Relaxed structures: Sn2GeSi2

In Sn2GeSi2, every Ge atom was replaced by C or Pb. Each began in the structure of Sn2GeSi2, and the atoms and the lattice relaxed within its symmetry.

Sn2GeSi2 (R3m), relaxed in r2SCAN (VASP):
{"group": "R3m", "cell": {"a": 4.213, "c": 51.662}, "sites": [["Ge", "3a", 0, 0, 0.2976], ["Ge", "3a", 0, 0, 0.5483], ["Si", "3a", 0, 0, 0.1009], ["Si", "3a", 0, 0, 0.502], ["Si", "3a", 0, 0, 0.6998], ["Si", "3a", 0, 0, 0.9506], ["Sn", "3a", 0, 0, 0.1513], ["Sn", "3a", 0, 0, 0.3492], ["Sn", "3a", 0, 0, 0.7502], ["Sn", "3a", 0, 0, 0.9]]}

Sn2GeSi2 (R3m), relaxed in PW91 (SIESTA):
{"group": "R3m", "cell": {"a": 4.273, "c": 52.404}, "sites": [["Ge", "3a", 0, 0, 0.4518], ["Ge", "3a", 0, 0, 0.7023], ["Si", "3a", 0, 0, 0.0494], ["Si", "3a", 0, 0, 0.3001], ["Si", "3a", 0, 0, 0.4983], ["Si", "3a", 0, 0, 0.8992], ["Sn", "3a", 0, 0, 0.0999], ["Sn", "3a", 0, 0, 0.2497], ["Sn", "3a", 0, 0, 0.6505], ["Sn", "3a", 0, 0, 0.8488]]}

Sn2CSi2 (R3m), unstable to distortion according to a learned potential, relaxed in r2SCAN (VASP):
{"group": "R3m", "cell": {"a": 3.914, "c": 48.792}, "sites": [["C", "3a", 0, 0, 0.2945], ["C", "3a", 0, 0, 0.5507], ["Si", "3a", 0, 0, 0.1034], ["Si", "3a", 0, 0, 0.5122], ["Si", "3a", 0, 0, 0.6954], ["Si", "3a", 0, 0, 0.9517], ["Sn", "3a", 0, 0, 0.1559], ["Sn", "3a", 0, 0, 0.34], ["Sn", "3a", 0, 0, 0.748], ["Sn", "3a", 0, 0, 0.8982]]}

Sn2CSi2 (R3m), unstable to distortion according to a learned potential, relaxed in PW91 (SIESTA):
{"group": "R3m", "cell": {"a": 3.97, "c": 49.291}, "sites": [["C", "3a", 0, 0, 0.4493], ["C", "3a", 0, 0, 0.7057], ["Si", "3a", 0, 0, 0.0479], ["Si", "3a", 0, 0, 0.3047], ["Si", "3a", 0, 0, 0.4879], ["Si", "3a", 0, 0, 0.8967], ["Sn", "3a", 0, 0, 0.1016], ["Sn", "3a", 0, 0, 0.2519], ["Sn", "3a", 0, 0, 0.6601], ["Sn", "3a", 0, 0, 0.8441]]}

Sn2PbSi2 (R3m), relaxed in r2SCAN (VASP):
{"group": "R3m", "cell": {"a": 4.374, "c": 54.38}, "sites": [["Pb", "3a", 0, 0, 0.3004], ["Pb", "3a", 0, 0, 0.5457], ["Si", "3a", 0, 0, 0.0995], ["Si", "3a", 0, 0, 0.4962], ["Si", "3a", 0, 0, 0.7028], ["Si", "3a", 0, 0, 0.9497], ["Sn", "3a", 0, 0, 0.1477], ["Sn", "3a", 0, 0, 0.3544], ["Sn", "3a", 0, 0, 0.7511], ["Sn", "3a", 0, 0, 0.9023]]}

Sn2PbSi2 (R3m), relaxed in PW91 (SIESTA):
{"group": "R3m", "cell": {"a": 4.431, "c": 55.203}, "sites": [["Pb", "3a", 0, 0, 0.4546], ["Pb", "3a", 0, 0, 0.6996], ["Si", "3a", 0, 0, 0.05], ["Si", "3a", 0, 0, 0.2971], ["Si", "3a", 0, 0, 0.5039], ["Si", "3a", 0, 0, 0.9005], ["Sn", "3a", 0, 0, 0.0974], ["Sn", "3a", 0, 0, 0.2489], ["Sn", "3a", 0, 0, 0.6455], ["Sn", "3a", 0, 0, 0.8524]]}

Sn2PbSi2 (R3m), held on the lattice of Sn2GeSi2, relaxed in PBEsol (VASP):
{"group": "R3m", "cell": {"a": 4.194, "c": 51.43}, "sites": [["Pb", "3a", 0, 0, 0.4549], ["Pb", "3a", 0, 0, 0.6993], ["Si", "3a", 0, 0, 0.0492], ["Si", "3a", 0, 0, 0.2976], ["Si", "3a", 0, 0, 0.5044], ["Si", "3a", 0, 0, 0.9011], ["Sn", "3a", 0, 0, 0.0972], ["Sn", "3a", 0, 0, 0.2487], ["Sn", "3a", 0, 0, 0.6452], ["Sn", "3a", 0, 0, 0.8523]]}

Sn2PbSi2 (R3m), held on the lattice of Sn2GeSi2, relaxed in r2SCAN (VASP):
{"group": "R3m", "cell": {"a": 4.213, "c": 51.662}, "sites": [["Pb", "3a", 0, 0, 0.3007], ["Pb", "3a", 0, 0, 0.5456], ["Si", "3a", 0, 0, 0.0991], ["Si", "3a", 0, 0, 0.4959], ["Si", "3a", 0, 0, 0.7024], ["Si", "3a", 0, 0, 0.9503], ["Sn", "3a", 0, 0, 0.1479], ["Sn", "3a", 0, 0, 0.3545], ["Sn", "3a", 0, 0, 0.7512], ["Sn", "3a", 0, 0, 0.9023]]}

Sn2PbSi2 (R3m), held on the lattice of Sn2GeSi2, relaxed in PW91 (SIESTA):
{"group": "R3m", "cell": {"a": 4.273, "c": 52.405}, "sites": [["Pb", "3a", 0, 0, 0.4548], ["Pb", "3a", 0, 0, 0.6994], ["Si", "3a", 0, 0, 0.0493], ["Si", "3a", 0, 0, 0.2975], ["Si", "3a", 0, 0, 0.5043], ["Si", "3a", 0, 0, 0.9009], ["Sn", "3a", 0, 0, 0.0973], ["Sn", "3a", 0, 0, 0.2488], ["Sn", "3a", 0, 0, 0.6454], ["Sn", "3a", 0, 0, 0.8522]]}
